Relaxed structures: CuCNSe

In CuCNSe, one Se atom in 8 was replaced by P, Cl or As. All runs used one cell of 32 atoms, in which the atoms and the lattice relaxed.

CuCNSe (R3m), relaxed in r2SCAN+D3(BJ) (VASP):
{"group": "R3m", "cell": {"a": 3.977, "c": 16.791}, "sites": [["C", "3a", 0, 0, 0.8162], ["Cu", "3a", 0, 0, 0.9976], ["N", "3a", 0, 0, 0.8857], ["Se", "3a", 0, 0, 0.7078]]}

P substituting for Se in CuCNSe (R3m), 1 in 8, relaxed in PBEsol (VASP):
{"group": "R3m", "cell": {"a": 7.906, "c": 33.397}, "sites": [["C", "3a", 0, 0, 0.4073], ["C", "3a", 0, 0, 0.9081], ["C", "9b", 0.0005, 0.5002, 0.4088], ["C", "9b", 0.1683, 0.3367, 0.2406], ["Cu", "3a", 0, 0, 0.4985], ["Cu", "3a", 0, 0, 0.9988], ["Cu", "9b", 0.029, 0.5145, 0.5], ["Cu", "9b", 0.1678, 0.3356, 0.3315], ["N", "3a", 0, 0, 0.4424], ["N", "3a", 0, 0, 0.9434], ["N", "9b", 0.0002, 0.5001, 0.4439], ["N", "9b", 0.1688, 0.3376, 0.2757], ["P", "3a", 0, 0, 0.8562], ["Se", "3a", 0, 0, 0.3526], ["Se", "9b", 0.0029, 0.5015, 0.8527], ["Se", "9b", 0.1669, 0.3337, 0.6874]]}

Cl substituting for Se in CuCNSe (R3m), 1 in 8, spin-polarized, relaxed in PBEsol (VASP):
{"group": "R3m", "cell": {"a": 8.102, "c": 33.809}, "sites": [["C", "3a", 0, 0, 0.409], ["C", "3a", 0, 0, 0.9093], ["C", "9b", 0.0029, 0.5014, 0.407], ["C", "9b", 0.17, 0.3401, 0.2434], ["Cl", "3a", 0, 0, 0.8619], ["Cu", "3a", 0, 0, 0.4986], ["Cu", "3a", 0, 0, 0.9994], ["Cu", "9b", 0.0025, 0.5013, 0.9999], ["Cu", "9b", 0.2061, 0.1031, 0.1576], ["N", "3a", 0, 0, 0.4437], ["N", "3a", 0, 0, 0.9439], ["N", "9b", 0.0056, 0.5028, 0.9447], ["N", "9b", 0.1719, 0.3439, 0.775], ["Se", "3a", 0, 0, 0.3549], ["Se", "9b", 0.0019, 0.5009, 0.3529], ["Se", "9b", 0.1741, 0.3482, 0.1891]]}

As substituting for Se in CuCNSe (R3m), 1 in 8, relaxed in PBEsol (VASP):
{"group": "R3m", "cell": {"a": 7.948, "c": 33.509}, "sites": [["As", "3a", 0, 0, 0.8529], ["C", "3a", 0, 0, 0.408], ["C", "3a", 0, 0, 0.9089], ["C", "9b", 0.1673, 0.3346, 0.2412], ["C", "9b", 0.169, 0.338, 0.7416], ["Cu", "3a", 0, 0, 0.4989], ["Cu", "3a", 0, 0, 0.9992], ["Cu", "9b", 0.0092, 0.5046, 0.4991], ["Cu", "9b", 0.167, 0.334, 0.3319], ["N", "3a", 0, 0, 0.4431], ["N", "3a", 0, 0, 0.944], ["N", "9b", 0.1673, 0.3345, 0.2762], ["N", "9b", 0.1718, 0.3436, 0.7765], ["Se", "3a", 0, 0, 0.3535], ["Se", "9b", 0.0011, 0.5005, 0.8533], ["Se", "9b", 0.1668, 0.3337, 0.687]]}

As substituting for Se in CuCNSe (R3m), 1 in 8, relaxed in r2SCAN+D3(BJ) (VASP):
{"group": "R3m", "cell": {"a": 7.925, "c": 33.588}, "sites": [["As", "3a", 0, 0, 0.853], ["C", "3a", 0, 0, 0.408], ["C", "3a", 0, 0, 0.9086], ["C", "9b", 0.1674, 0.3347, 0.2412], ["C", "9b", 0.1697, 0.3395, 0.7416], ["Cu", "3a", 0, 0, 0.4989], ["Cu", "3a", 0, 0, 0.9988], ["Cu", "9b", 0.0101, 0.5051, 0.4993], ["Cu", "9b", 0.1671, 0.3341, 0.3319], ["N", "3a", 0, 0, 0.4427], ["N", "3a", 0, 0, 0.9434], ["N", "9b", 0.1674, 0.3349, 0.2759], ["N", "9b", 0.1729, 0.3459, 0.7763], ["Se", "3a", 0, 0, 0.3538], ["Se", "9b", 0.0013, 0.5006, 0.8537], ["Se", "9b", 0.167, 0.3339, 0.6874]]}
